Relaxed structures: LaThPt4Si4

In LaThPt4Si4, one Si atom in 12 (site 2 of 2) was replaced by Al, Ga or As. All runs used one cell of 30 atoms, in which the atoms and the lattice relaxed.

Al substituting for Si (site 2 of 2) in LaThPt4Si4 (C2/m), 1 in 12, relaxed in r2SCAN:
30
Lattice="-2.3036 6.5611 4.9095 -2.3036 6.5611 -4.9095 -8.6296 0.1971 0" pbc="T T T"
Pt -6.718 4.337 -2.486
Pt -2.354 4.53 -2.484
Pt -8.641 6.515 -2.409
Pt -4.31 6.765 -2.424
Pt -6.562 8.587 -2.441
Pt -11.087 9.172 -2.441
Si -2.206 2.22 -1.337
Si -10.823 6.864 -1.252
Si -6.826 10.895 -1.252
Si -6.521 2.318 -1.152
Si -6.493 6.506 -1.222
Si -11.156 11.252 -1.222
Th -4.299 0.109 -0.002
La -4.411 4.443 -0.004
Th -8.743 4.528 -0.002
Th -4.51 8.781 0.048
La -8.825 8.879 -0.043
Si -2.206 2.22 1.097
Si -10.808 6.619 1.231
Si -6.532 6.754 1.207
Si -11.117 11.005 1.207
Si -6.841 11.14 1.231
Al -6.521 2.318 1.425
Pt -4.362 6.471 2.426
Pt -8.628 6.861 2.424
Pt -10.98 8.726 2.447
Pt -6.669 9.033 2.447
Pt -2.406 4.236 2.486
Pt -6.704 4.683 2.5
La -2.305 6.558 4.905

Al substituting for Si (site 2 of 2) in LaThPt4Si4 (C2/m), 1 in 12, relaxed in PBEsol:
30
Lattice="-2.3701 6.4109 5.0214 -2.3701 6.4109 -5.0214 -8.4272 0.3511 0" pbc="T T T"
Pt -2.298 4.313 -2.521
Pt -6.503 4.469 -2.523
Pt -4.482 6.51 -2.529
Pt -8.619 6.57 -2.471
Pt -6.568 8.611 -2.47
Pt -10.989 8.953 -2.47
Si -10.773 6.8 -1.253
Si -6.784 10.764 -1.253
Si -2.195 2.195 -1.245
Si -6.408 2.371 -1.192
Si -6.548 6.545 -1.168
Si -11.008 11.019 -1.168
Th -4.207 0.176 -0.001
La -4.379 4.393 -0.006
Th -8.61 4.566 -0.001
Th -4.565 8.606 0.021
La -8.778 8.782 -0.022
Si -2.195 2.195 1.144
Si -6.576 6.61 1.205
Si -10.789 6.75 1.175
Si -6.768 10.814 1.175
Si -10.98 10.954 1.205
Al -6.408 2.371 1.341
Pt -2.278 4.292 2.493
Pt -4.462 6.488 2.5
Pt -8.684 6.684 2.498
Pt -6.679 8.715 2.495
Pt -10.878 8.849 2.495
Pt -6.568 4.583 2.55
La -2.381 6.409 5.015

Ga substituting for Si (site 2 of 2) in LaThPt4Si4 (C2/m), 1 in 12, relaxed in r2SCAN:
30
Lattice="-2.3023 6.5116 4.9374 -2.3023 6.5116 -4.9374 -8.6298 0.1929 0" pbc="T T T"
Th -6.645 6.639 -4.902
La -10.917 6.69 -4.917
Pt -2.413 4.343 -2.486
Pt -6.631 4.432 -2.49
Pt -4.557 6.501 -2.521
Pt -8.794 6.376 -2.372
Pt -6.438 8.747 -2.391
Pt -11.208 8.875 -2.391
Si -2.206 2.203 -1.279
Si -2.31 6.536 -1.279
Si -6.706 10.893 -1.279
Si -6.66 6.621 -1.229
Si -10.985 11 -1.229
Si -6.521 2.299 -1.147
La -8.823 8.811 -0.077
La -4.427 4.419 0.021
Th -8.699 4.471 0.036
Th -4.508 8.714 0.023
Si -2.206 2.203 1.118
Si -10.863 6.706 1.163
Si -6.552 6.692 1.194
Si -11.094 10.929 1.194
Si -6.783 10.915 1.163
Ga -6.521 2.299 1.391
Pt -2.156 4.416 2.416
Pt -8.713 6.678 2.448
Pt -4.3 6.574 2.451
Pt -10.912 8.816 2.466
Pt -6.734 8.805 2.466
Pt -6.549 4.733 2.565

Ga substituting for Si (site 2 of 2) in LaThPt4Si4 (C2/m), 1 in 12, relaxed in PBEsol:
30
Lattice="-2.2302 6.4061 4.9544 -2.2302 6.4061 -4.9544 -8.5033 0.1389 0" pbc="T T T"
La -2.23 6.398 -4.944
Th -6.483 6.483 -4.934
Pt -6.502 4.328 -2.495
Pt -2.294 4.26 -2.5
Pt -4.426 6.383 -2.512
Pt -8.617 6.321 -2.408
Pt -6.355 8.556 -2.412
Pt -10.93 8.712 -2.412
Si -2.245 6.43 -1.255
Si -6.537 10.699 -1.255
Si -6.412 2.228 -1.169
Si -2.161 2.159 -1.224
Si -6.508 6.462 -1.204
Si -10.777 10.806 -1.204
La -4.321 4.325 0.011
Th -8.572 4.379 0.021
La -8.642 8.634 -0.047
Th -4.391 8.565 0.002
Si -2.161 2.159 1.155
Si -6.432 6.518 1.184
Si -10.686 6.563 1.161
Si -6.599 10.705 1.161
Si -10.853 10.75 1.184
Ga -6.412 2.228 1.325
Pt -2.125 4.34 2.442
Pt -6.437 4.541 2.546
Pt -8.553 6.534 2.459
Pt -4.258 6.463 2.455
Pt -6.538 8.604 2.48
Pt -10.747 8.664 2.48

As substituting for Si (site 2 of 2) in LaThPt4Si4 (C2/m), 1 in 12, relaxed in r2SCAN:
30
Lattice="-2.112 6.5676 4.8871 -2.112 6.5676 -4.8871 -8.6848 -0.0791 0" pbc="T T T"
La -10.726 6.47 -4.833
Pt -2.027 4.226 -2.479
Pt -6.302 4.45 -2.512
Pt -4.364 6.622 -2.485
Pt -10.988 8.568 -2.305
Pt -6.223 8.84 -2.305
Pt -8.637 6.011 -2.178
Si -6.494 2.136 -1.491
Si -2.148 6.466 -1.261
Si -6.379 11.022 -1.261
Si -2.151 2.176 -1.191
Si -6.508 6.626 -1.238
Si -10.703 10.782 -1.238
La -8.606 8.704 -0.09
Th -4.263 8.744 -0.02
Th -4.42 0.079 0.079
Th -8.567 4.194 0.079
La -4.374 4.37 0.054
As -6.494 2.136 1.022
Si -2.151 2.176 1.165
Si -2.23 6.428 1.185
Si -6.563 6.747 1.235
Si -10.648 10.661 1.235
Si -6.297 11.059 1.185
Pt -2.051 4.298 2.402
Pt -8.797 6.39 2.375
Pt -4.388 6.693 2.408
Pt -10.823 8.443 2.434
Pt -6.389 8.965 2.434
Pt -6.463 4.83 2.709

As substituting for Si (site 2 of 2) in LaThPt4Si4 (C2/m), 1 in 12, relaxed in PBEsol:
30
Lattice="-2.0611 6.4614 4.8795 -2.0611 6.4614 -4.8795 -8.579 -0.111 0" pbc="T T T"
La -10.58 6.333 -4.838
Pt -1.968 4.158 -2.46
Pt -6.227 4.376 -2.487
Pt -4.303 6.517 -2.458
Pt -8.532 6.006 -2.266
Pt -10.75 8.366 -2.349
Pt -6.185 8.716 -2.349
Si -6.406 2.08 -1.441
Si -2.117 2.135 -1.161
Si -2.126 6.335 -1.234
Si -6.418 6.521 -1.223
Si -10.517 10.561 -1.223
Si -6.23 10.858 -1.234
Th -4.352 0.025 0.044
Th -8.46 4.134 0.044
La -4.294 4.287 0.042
La -8.468 8.541 -0.045
Th -4.178 8.597 -0.025
As -6.406 2.08 1.091
Si -2.117 2.135 1.177
Si -2.177 6.326 1.179
Si -6.464 6.593 1.224
Si -10.471 10.489 1.224
Si -6.179 10.868 1.179
Pt -1.992 4.215 2.421
Pt -8.647 6.244 2.392
Pt -4.327 6.573 2.42
Pt -10.662 8.296 2.428
Pt -6.273 8.786 2.428
Pt -6.342 4.615 2.614
